Relaxed structures: Sb4Se3Te3

In Sb4Se3Te3, one Se atom in 9 (6-fold site) was replaced by P or Cl. All runs used one cell of 30 atoms, in which the atoms and the lattice relaxed.

Sb4Se3Te3 (P-1), relaxed in PBE+D3(BJ) (VASP):
{"group": "P-1", "cell": {"a": 4.151, "b": 7.098, "c": 10.055, "alpha": 78.24, "beta": 89.9, "gamma": 89.95}, "sites": [["Sb", "2i", 0.0011, 0.6036, 0.1874], ["Sb", "2i", 0.4998, 0.1065, 0.2041], ["Se", "1e", 0.5, 0.5, 0], ["Se", "2i", 0.4997, 0.2756, 0.6585], ["Te", "1a", 0, 0, 0], ["Te", "2i", 0.0014, 0.7786, 0.6145]]}

Sb4Se3Te3 (P-1), relaxed in LDA (CP2K):
{"group": "P-1", "cell": {"a": 4.142, "b": 7.096, "c": 9.972, "alpha": 78.26, "beta": 89.88, "gamma": 89.95}, "sites": [["Sb", "2i", 0.001, 0.6052, 0.1875], ["Sb", "2i", 0.4997, 0.1071, 0.2042], ["Se", "1e", 0.5, 0.5, 0], ["Se", "2i", 0.4998, 0.2736, 0.6583], ["Te", "1a", 0, 0, 0], ["Te", "2i", 0.0017, 0.7774, 0.6147]]}

P substituting for Se (6-fold site) in Sb4Se3Te3 (P-1), 1 in 9, relaxed in PBE+D3(BJ) (VASP):
{"group": "P-1", "cell": {"a": 8.164, "b": 10.794, "c": 10.865, "alpha": 99.18, "beta": 100.66, "gamma": 110.66}, "sites": [["P", "1d", 0.5, 0, 0], ["Sb", "2i", 0.0034, 0.804, 0.3974], ["Sb", "2i", 0.1629, 0.2082, 0.27], ["Sb", "2i", 0.183, 0.8033, 0.0625], ["Sb", "2i", 0.3296, 0.1767, 0.9291], ["Sb", "2i", 0.3506, 0.8263, 0.7512], ["Sb", "2i", 0.4981, 0.7895, 0.395], ["Se", "2i", 0.1274, 0.3404, 0.8542], ["Se", "2i", 0.1697, 0.0006, 0.6689], ["Se", "2i", 0.2022, 0.6565, 0.4794], ["Se", "2i", 0.4619, 0.3405, 0.1856], ["Te", "1a", 0, 0, 0], ["Te", "2i", 0.0251, 0.6134, 0.8011], ["Te", "2i", 0.3154, 0.3926, 0.5354], ["Te", "2i", 0.3328, 0, 0.3354], ["Te", "2i", 0.3543, 0.6123, 0.129]]}

P substituting for Se (6-fold site) in Sb4Se3Te3 (P-1), 1 in 9, relaxed in LDA (CP2K):
{"group": "P-1", "cell": {"a": 8.139, "b": 10.697, "c": 10.892, "alpha": 99.73, "beta": 100.44, "gamma": 110.59}, "sites": [["P", "1d", 0.5, 0, 0], ["Sb", "2i", 0.0039, 0.8036, 0.3968], ["Sb", "2i", 0.1625, 0.2078, 0.2702], ["Sb", "2i", 0.1814, 0.8018, 0.0623], ["Sb", "2i", 0.3285, 0.1776, 0.9297], ["Sb", "2i", 0.3512, 0.825, 0.7502], ["Sb", "2i", 0.4983, 0.7899, 0.3949], ["Se", "2i", 0.1274, 0.3423, 0.8547], ["Se", "2i", 0.1703, 0.0007, 0.6698], ["Se", "2i", 0.2024, 0.6556, 0.4774], ["Se", "2i", 0.4612, 0.3412, 0.1868], ["Te", "1a", 0, 0, 0], ["Te", "2i", 0.0247, 0.6127, 0.8003], ["Te", "2i", 0.3149, 0.3925, 0.5359], ["Te", "2i", 0.3326, 0, 0.3351], ["Te", "2i", 0.355, 0.6122, 0.1286]]}

Cl substituting for Se (6-fold site) in Sb4Se3Te3 (P-1), 1 in 9, relaxed in PBE+D3(BJ) (VASP):
{"group": "P-1", "cell": {"a": 8.191, "b": 10.896, "c": 11.021, "alpha": 100.63, "beta": 99.12, "gamma": 110.31}, "sites": [["Cl", "1d", 0.5, 0, 0], ["Sb", "2i", 0.0104, 0.8194, 0.4092], ["Sb", "2i", 0.1605, 0.7881, 0.0618], ["Sb", "2i", 0.1653, 0.2031, 0.2699], ["Sb", "2i", 0.3255, 0.1945, 0.93], ["Sb", "2i", 0.3324, 0.8033, 0.7289], ["Sb", "2i", 0.4912, 0.1992, 0.6006], ["Se", "2i", 0.1337, 0.3409, 0.8572], ["Se", "2i", 0.1633, 0, 0.6636], ["Se", "2i", 0.2054, 0.6607, 0.4819], ["Se", "2i", 0.4657, 0.3407, 0.188], ["Te", "1a", 0, 0, 0], ["Te", "2i", 0.0158, 0.6116, 0.7948], ["Te", "2i", 0.3105, 0.381, 0.5354], ["Te", "2i", 0.3339, 0.9999, 0.3301], ["Te", "2i", 0.3551, 0.6151, 0.1353]]}

Cl substituting for Se (6-fold site) in Sb4Se3Te3 (P-1), 1 in 9, relaxed in LDA (CP2K):
{"group": "P-1", "cell": {"a": 8.184, "b": 10.812, "c": 11.014, "alpha": 100.53, "beta": 99.42, "gamma": 110.45}, "sites": [["Cl", "1d", 0.5, 0, 0], ["Sb", "2i", 0.0113, 0.8192, 0.4089], ["Sb", "2i", 0.1613, 0.7887, 0.062], ["Sb", "2i", 0.1648, 0.2027, 0.2699], ["Sb", "2i", 0.3245, 0.1948, 0.9305], ["Sb", "2i", 0.3341, 0.8032, 0.7287], ["Sb", "2i", 0.4916, 0.1998, 0.6008], ["Se", "2i", 0.1326, 0.341, 0.858], ["Se", "2i", 0.1633, 0.0001, 0.6634], ["Se", "2i", 0.2063, 0.6603, 0.4815], ["Se", "2i", 0.4647, 0.3411, 0.1889], ["Te", "1a", 0, 0, 0], ["Te", "2i", 0.0171, 0.6125, 0.7952], ["Te", "2i", 0.3098, 0.3807, 0.5352], ["Te", "2i", 0.3339, 0.9999, 0.3305], ["Te", "2i", 0.3557, 0.6152, 0.135]]}
